Relaxed structures: Ti2V2Si3Pd

A uniaxial stress strained Ti2V2Si3Pd along [001]. Positive strain is tensile. Indices refer to the conventional cell of the ordered crystal (Pm). The atoms and the rest of the lattice relaxed, so that the only stress is the imposed one.

Ti2V2Si3Pd (Pm), relaxed in r2SCAN (VASP):
{"group": "Pm", "cell": {"a": 5.127, "b": 3.6, "c": 6.328, "beta": 93.53}, "sites": [["Pd", "1b", 0.0547, 0.5, 0.7666], ["Si", "1a", 0.3428, 0, 0.7241], ["Si", "1a", 0.5595, 0, 0.1931], ["Si", "1b", 0.8548, 0.5, 0.3124], ["Ti", "1a", 0.0627, 0, 0.078], ["Ti", "1b", 0.3593, 0.5, 0.4217], ["V", "1a", 0.7718, 0, 0.579], ["V", "1b", 0.5883, 0.5, 0.9251]]}

Ti2V2Si3Pd (Pm), -1% uniaxial strain along [001], relaxed in r2SCAN (VASP):
{"group": "Pm", "cell": {"a": 5.14, "b": 3.615, "c": 6.265, "beta": 93.65}, "sites": [["Pd", "1b", 0.0549, 0.5, 0.7655], ["Si", "1a", 0.3416, 0, 0.7241], ["Si", "1a", 0.5603, 0, 0.1924], ["Si", "1b", 0.855, 0.5, 0.3138], ["Ti", "1a", 0.0625, 0, 0.0789], ["Ti", "1b", 0.3603, 0.5, 0.4206], ["V", "1a", 0.7709, 0, 0.581], ["V", "1b", 0.5885, 0.5, 0.9235]]}

Ti2V2Si3Pd (Pm), -1% uniaxial strain along [001], relaxed in PBE (Quantum ESPRESSO):
{"group": "Pm", "cell": {"a": 5.152, "b": 3.64, "c": 6.288, "beta": 93.36}, "sites": [["Pd", "1b", 0.056, 0.5, 0.7686], ["Si", "1a", 0.3431, 0, 0.7223], ["Si", "1a", 0.5587, 0, 0.1924], ["Si", "1b", 0.8537, 0.5, 0.3134], ["Ti", "1a", 0.0621, 0, 0.0808], ["Ti", "1b", 0.3574, 0.5, 0.4196], ["V", "1a", 0.7752, 0, 0.5796], ["V", "1b", 0.5878, 0.5, 0.9233]]}

Ti2V2Si3Pd (Pm), +1% uniaxial strain along [001], relaxed in r2SCAN (VASP):
{"group": "Pm", "cell": {"a": 5.115, "b": 3.585, "c": 6.391, "beta": 93.43}, "sites": [["Pd", "1b", 0.0545, 0.5, 0.7677], ["Si", "1a", 0.344, 0, 0.7239], ["Si", "1a", 0.5588, 0, 0.1936], ["Si", "1b", 0.8547, 0.5, 0.3112], ["Ti", "1a", 0.0629, 0, 0.0773], ["Ti", "1b", 0.3582, 0.5, 0.4227], ["V", "1a", 0.7725, 0, 0.577], ["V", "1b", 0.5882, 0.5, 0.9266]]}

Ti2V2Si3Pd (Pm), +1% uniaxial strain along [001], relaxed in PBE (Quantum ESPRESSO):
{"group": "Pm", "cell": {"a": 5.127, "b": 3.608, "c": 6.415, "beta": 93.1}, "sites": [["Pd", "1b", 0.0559, 0.5, 0.7709], ["Si", "1a", 0.3461, 0, 0.722], ["Si", "1a", 0.5569, 0, 0.1938], ["Si", "1b", 0.8529, 0.5, 0.3107], ["Ti", "1a", 0.0624, 0, 0.0794], ["Ti", "1b", 0.3545, 0.5, 0.4216], ["V", "1a", 0.7777, 0, 0.5752], ["V", "1b", 0.5876, 0.5, 0.9264]]}

Ti2V2Si3Pd (Pm), +2% uniaxial strain along [001], relaxed in r2SCAN (VASP):
{"group": "Pm", "cell": {"a": 5.1, "b": 3.571, "c": 6.454, "beta": 93.28}, "sites": [["Pd", "1b", 0.0544, 0.5, 0.7691], ["Si", "1a", 0.3454, 0, 0.7235], ["Si", "1a", 0.558, 0, 0.1943], ["Si", "1b", 0.8544, 0.5, 0.3098], ["Ti", "1a", 0.0633, 0, 0.0766], ["Ti", "1b", 0.3568, 0.5, 0.4236], ["V", "1a", 0.774, 0, 0.5747], ["V", "1b", 0.5878, 0.5, 0.9284]]}

Ti2V2Si3Pd (Pm), +2% uniaxial strain along [001], relaxed in PBE (Quantum ESPRESSO):
{"group": "Pm", "cell": {"a": 5.112, "b": 3.594, "c": 6.479, "beta": 92.92}, "sites": [["Pd", "1b", 0.0559, 0.5, 0.7724], ["Si", "1a", 0.3477, 0, 0.7215], ["Si", "1a", 0.556, 0, 0.1946], ["Si", "1b", 0.8522, 0.5, 0.3092], ["Ti", "1a", 0.0627, 0, 0.0789], ["Ti", "1b", 0.3525, 0.5, 0.4225], ["V", "1a", 0.7798, 0, 0.5727], ["V", "1b", 0.5873, 0.5, 0.9282]]}

Ti2V2Si3Pd (Pm), +2% uniaxial strain along [001], other dimensions held, relaxed in r2SCAN (VASP):
{"group": "Pm", "cell": {"a": 5.128, "b": 3.6, "c": 6.454, "beta": 93.62}, "sites": [["Pd", "1b", 0.0547, 0.5, 0.7672], ["Si", "1a", 0.344, 0, 0.7245], ["Si", "1a", 0.5582, 0, 0.1939], ["Si", "1b", 0.8555, 0.5, 0.3109], ["Ti", "1a", 0.0618, 0, 0.0758], ["Ti", "1b", 0.3597, 0.5, 0.4238], ["V", "1a", 0.7712, 0, 0.5763], ["V", "1b", 0.5889, 0.5, 0.9276]]}

Ti2V2Si3Pd (Pm), +2% uniaxial strain along [001], other dimensions held, relaxed in PBE (Quantum ESPRESSO):
{"group": "Pm", "cell": {"a": 5.141, "b": 3.624, "c": 6.479, "beta": 93.31}, "sites": [["Pd", "1b", 0.0561, 0.5, 0.7704], ["Si", "1a", 0.3459, 0, 0.7225], ["Si", "1a", 0.5565, 0, 0.194], ["Si", "1b", 0.8537, 0.5, 0.3106], ["Ti", "1a", 0.0612, 0, 0.0781], ["Ti", "1b", 0.3559, 0.5, 0.4226], ["V", "1a", 0.7765, 0, 0.5745], ["V", "1b", 0.5883, 0.5, 0.9274]]}
